Rb2Mn3GeAs4 (C222)

The starting structure is that of Rb2Zn3GeAs4 (C222), with Zn replaced by Mn.

Method
VASP relaxed the atoms and the lattice in PBE, with PBE PAW potentials (Mn_pv, Ge_d, As, Rb_sv), a 520 eV cutoff, Gaussian smearing of 0.1 eV and 5×5×5 k-points along the computed cell's own vectors. The spins are collinear and spin–orbit coupling is left out, so no moment has an orbital part. An atom's moment is the part within a sphere round it, so the atoms' moments needn't add up to the cell's. In a test, such moments on V to Ni lay typically 0.2 to 0.4 μB from measured ordered moments. In a test, a search of spin orders like the one below ended with antiparallel spins for three in four known antiferromagnets, and with parallel ones for seven in eight ferromagnets.

Computing times, on virtual CPUs of a shared Intel Xeon server
Method | k-points | Work | Runs | Total CPU time
PBE (VASP) | 5×5×5 | 1 cell of 10 atoms, relaxed | 7 | 30 h
A total includes any relaxation, mostly from another method's geometry, and further runs for band edges, spin states, other properties or references, whose cells and meshes can differ.

The PBE formation energy is against the pure elements, each relaxed by the same method, and has no fitted corrections. In a test on known compounds, such values lay typically 0.05 eV per atom from measured enthalpies, and over 0.18 in one case of ten. It doesn't show whether the crystal is stable against other compounds.

Structure
The crystal is orthorhombic, C222 (No. 21), with a = 5.763 Å, b = 14.929 Å, c = 5.766 Å. These and the sites are of the conventional cell, and the computed one has 10 atoms.

Element | Site | Position | Spin moment in PBE (μB)
Mn | 2c | 0, 1/2, 1/2 | −2.99
Mn | 2b | 0, 1/2, 0 | 3.65
Mn | 2d | 0, 0, 1/2 | 3.64
Ge | 2a | 0, 0, 0 | 0.03
As | 8l | 0.2600, 0.1004, 0.2611 | 0.03
Rb | 4k | 1/4, 3/4, 0.2421 | 0.01

Results
Net spin moment of the 10-atom cell: PBE gives 5.00 μB
Formation energy: PBE gives −0.290 eV/atom
Volume: PBE gives 24.80 Å³ per atom

In PBE the state given has antiparallel spins that don't cancel, and no gap or one of under 0.1 eV. Its spins started with sizes of 4 μB on Mn. The crystal was first relaxed from a start with parallel spins, and two other patterns of signs were then tried at that geometry. The first state is the one given. The nearest other had antiparallel spins that cancel, and lay within 1 meV per atom of Mn of it, above or below. So small a difference leaves the true order open. The relaxation kept the symmetry of the atoms and their starting spins. Any distortions of under 0.02 Å were then averaged out.